Relaxed structures: FeCo2

In FeCo2, one Fe atom in 12 was replaced by Cu or Ru. All runs used one cell of 36 atoms, in which the atoms and the lattice relaxed.

FeCo2 (P-3m1), spin-polarized, relaxed in r2SCAN:
{"group": "P-3m1", "cell": {"a": 3.993, "c": 4.89}, "sites": [["Co", "1a", 0, 0, 0], ["Co", "1b", 0, 0, 0.5], ["Co", "2d", "1/3", "2/3", 0.6682], ["Fe", "2d", "1/3", "2/3", 0.1688]]}

FeCo2 (P-3m1), spin-polarized, relaxed in HSE06 (doubtful: the run may have ended in a false, metastable or unconverged electronic or spin state):
{"group": "P-3m1", "cell": {"a": 4.057, "c": 4.961}, "sites": [["Co", "1a", 0, 0, 0], ["Co", "1b", 0, 0, 0.5], ["Co", "2d", "1/3", "2/3", 0.6672], ["Fe", "2d", "1/3", "2/3", 0.1643]]}

Cu substituting for Fe in FeCo2 (P-3m1), 1 in 12, spin-polarized, relaxed in r2SCAN:
{"group": "P31m", "cell": {"a": 6.916, "c": 9.774}, "sites": [["Co", "1a", 0, 0, 0.3361], ["Co", "1a", 0, 0, 0.8286], ["Co", "2b", "1/3", "2/3", 0.334], ["Co", "2b", "1/3", "2/3", 0.8337], ["Co", "3c", 0, 0.3335, 0.6663], ["Co", "3c", 0, 0.338, 0.1678], ["Co", "3c", 0, 0.6621, 0.9989], ["Co", "3c", 0, 0.666, 0.7506], ["Co", "3c", 0, 0.6665, 0.5002], ["Co", "3c", 0, 0.6714, 0.2477], ["Cu", "1a", 0, 0, 0.0836], ["Fe", "1a", 0, 0, 0.5837], ["Fe", "2b", "1/3", "2/3", 0.0843], ["Fe", "2b", "1/3", "2/3", 0.5844], ["Fe", "3c", 0, 0.3306, 0.9174], ["Fe", "3c", 0, 0.3339, 0.416]]}

Cu substituting for Fe in FeCo2 (P-3m1), 1 in 12, spin-polarized, relaxed in PBEsol:
{"group": "P31m", "cell": {"a": 6.823, "c": 9.678}, "sites": [["Co", "1a", 0, 0, 0.335], ["Co", "1a", 0, 0, 0.8265], ["Co", "2b", "1/3", "2/3", 0.3375], ["Co", "2b", "1/3", "2/3", 0.8374], ["Co", "3c", 0, 0.3321, 0.6642], ["Co", "3c", 0, 0.3358, 0.1658], ["Co", "3c", 0, 0.6601, 0.9992], ["Co", "3c", 0, 0.6641, 0.7504], ["Co", "3c", 0, 0.6657, 0.5001], ["Co", "3c", 0, 0.6678, 0.2488], ["Cu", "1a", 0, 0, 0.0807], ["Fe", "1a", 0, 0, 0.5827], ["Fe", "2b", "1/3", "2/3", 0.0872], ["Fe", "2b", "1/3", "2/3", 0.5876], ["Fe", "3c", 0, 0.3284, 0.9159], ["Fe", "3c", 0, 0.333, 0.4141]]}

Cu substituting for Fe in FeCo2 (P-3m1), 1 in 12, spin-polarized, relaxed in HSE06 (doubtful: the run may have ended in a false, metastable or unconverged electronic or spin state):
{"group": "P31m", "cell": {"a": 7.034, "c": 9.907}, "sites": [["Co", "1a", 0, 0, 0.1704], ["Co", "1a", 0, 0, 0.6642], ["Co", "2b", "1/3", "2/3", 0.1668], ["Co", "2b", "1/3", "2/3", 0.666], ["Co", "3c", 0, 0.3282, 0.7521], ["Co", "3c", 0, 0.3328, 0.4998], ["Co", "3c", 0, 0.3342, 0.2489], ["Co", "3c", 0, 0.338, 0.0007], ["Co", "3c", 0, 0.6613, 0.8332], ["Co", "3c", 0, 0.6661, 0.3342], ["Cu", "1a", 0, 0, 0.9157], ["Fe", "1a", 0, 0, 0.4142], ["Fe", "2b", "1/3", "2/3", 0.4187], ["Fe", "2b", "1/3", "2/3", 0.916], ["Fe", "3c", 0, 0.6638, 0.5826], ["Fe", "3c", 0, 0.6675, 0.0819]]}

Ru substituting for Fe in FeCo2 (P-3m1), 1 in 12, spin-polarized, relaxed in r2SCAN:
{"group": "P31m", "cell": {"a": 6.932, "c": 9.81}, "sites": [["Co", "1a", 0, 0, 0.3403], ["Co", "1a", 0, 0, 0.8306], ["Co", "2b", "1/3", "2/3", 0.3346], ["Co", "2b", "1/3", "2/3", 0.8331], ["Co", "3c", 0, 0.3333, 0.6658], ["Co", "3c", 0, 0.3402, 0.1676], ["Co", "3c", 0, 0.6617, 0.9978], ["Co", "3c", 0, 0.6662, 0.7494], ["Co", "3c", 0, 0.6668, 0.5003], ["Co", "3c", 0, 0.669, 0.2497], ["Fe", "1a", 0, 0, 0.5848], ["Fe", "2b", "1/3", "2/3", 0.084], ["Fe", "2b", "1/3", "2/3", 0.5843], ["Fe", "3c", 0, 0.3324, 0.915], ["Fe", "3c", 0, 0.3351, 0.4159], ["Ru", "1a", 0, 0, 0.0876]]}

Ru substituting for Fe in FeCo2 (P-3m1), 1 in 12, spin-polarized, relaxed in PBEsol:
{"group": "P31m", "cell": {"a": 6.84, "c": 9.692}, "sites": [["Co", "1a", 0, 0, 0.3545], ["Co", "1a", 0, 0, 0.8393], ["Co", "2b", "1/3", "2/3", 0.332], ["Co", "2b", "1/3", "2/3", 0.8337], ["Co", "3c", 0, 0.3361, 0.6635], ["Co", "3c", 0, 0.3502, 0.1641], ["Co", "3c", 0, 0.663, 0.998], ["Co", "3c", 0, 0.6674, 0.4999], ["Co", "3c", 0, 0.6688, 0.7485], ["Co", "3c", 0, 0.684, 0.2496], ["Fe", "1a", 0, 0, 0.5943], ["Fe", "2b", "1/3", "2/3", 0.0831], ["Fe", "2b", "1/3", "2/3", 0.5838], ["Fe", "3c", 0, 0.3325, 0.9129], ["Fe", "3c", 0, 0.337, 0.4129], ["Ru", "1a", 0, 0, 0.0984]]}

Ru substituting for Fe in FeCo2 (P-3m1), 1 in 12, spin-polarized, relaxed in HSE06 (doubtful: the run may have ended in a false, metastable or unconverged electronic or spin state):
{"group": "P31m", "cell": {"a": 7.067, "c": 9.858}, "sites": [["Co", "1a", 0, 0, 0.164], ["Co", "1a", 0, 0, 0.6593], ["Co", "2b", "1/3", "2/3", 0.1647], ["Co", "2b", "1/3", "2/3", 0.6634], ["Co", "3c", 0, 0.3334, 0.2523], ["Co", "3c", 0, 0.3335, 0.5006], ["Co", "3c", 0, 0.3335, 0.7507], ["Co", "3c", 0, 0.3354, 0.0015], ["Co", "3c", 0, 0.661, 0.8346], ["Co", "3c", 0, 0.6641, 0.3358], ["Fe", "1a", 0, 0, 0.4113], ["Fe", "2b", "1/3", "2/3", 0.4146], ["Fe", "2b", "1/3", "2/3", 0.9153], ["Fe", "3c", 0, 0.6632, 0.0864], ["Fe", "3c", 0, 0.6641, 0.5842], ["Ru", "1a", 0, 0, 0.9113]]}
